Crystal record: Mg2Cd3SeTe4 (Cm)

The starting structure is that of CdTe (F-43m), with 2/5 of the Cd replaced by Mg and 1/5 of the Te replaced by Se in one ordered arrangement.

How was it computed?
The geometry is from PBE (GPAW, 550 eV cutoff) under symmetry constraints. Values from the machine-learned potential SevenNet-l3i5 follow a separate relaxation.

Computing times, on virtual CPUs of a shared server
Method | k-points | One run
PBE (GPAW) | 5×4×5 | 5 min on 8 CPUs
SevenNet-l3i5 | n/a | under 1 s on 1 CPU
One run is the wall time to compute the 10-atom cell from scratch, at fixed geometry with those k-points, plus any analysis of its bands, orbitals and charges, which differs between methods.

Spin-orbit coupling is left out of the properties listed below, though the crystal holds Te. In PBE, the valence edge lies off the points of symmetry and was only roughly located, which at times puts the hole mass 10% or more off.

Where are the atoms?
The crystal is monoclinic (Cm). Its primitive cell in fractional coordinates:
a, b, c = 4.581, 6.431, 12.113 Å; α, β, γ = 105.38°, 100.9°, 90°
Mg 0.0004 0.9681 0.0008
Mg 0.1995 0.2072 0.399
Se 0.5002 0.7605 0.0004
Cd 0.4062 0.4122 0.8124
Cd 0.7997 0.809 0.5995
Cd 0.5941 0.5997 0.1883
Te 0.9049 0.1496 0.8099
Te 0.3016 0.5494 0.6031
Te 0.6971 0.9545 0.3942
Te 0.0963 0.3398 0.1925

What does the calculation predict?
Property | PBE | SevenNet-l3i5
Band gap (eV) | 1.12 | n/a
Formation energy (eV/atom) | −0.673 | −0.677
Volume per atom (Å³) | 33.74 | 34.13
Bulk modulus (GPa) | n/a | 35
Harmonic-mean electron mass (m_e) | 0.113 | n/a
Harmonic-mean hole mass (m_e) | 0.51 | n/a

In PBE the gap is nearly direct; the valence edge is mainly Te p; the conduction edge is mainly Te s and Cd s.

What is known of its stability?
At 0 K, SevenNet-l3i5 finds no imaginary vibration in a supercell of 40 atoms.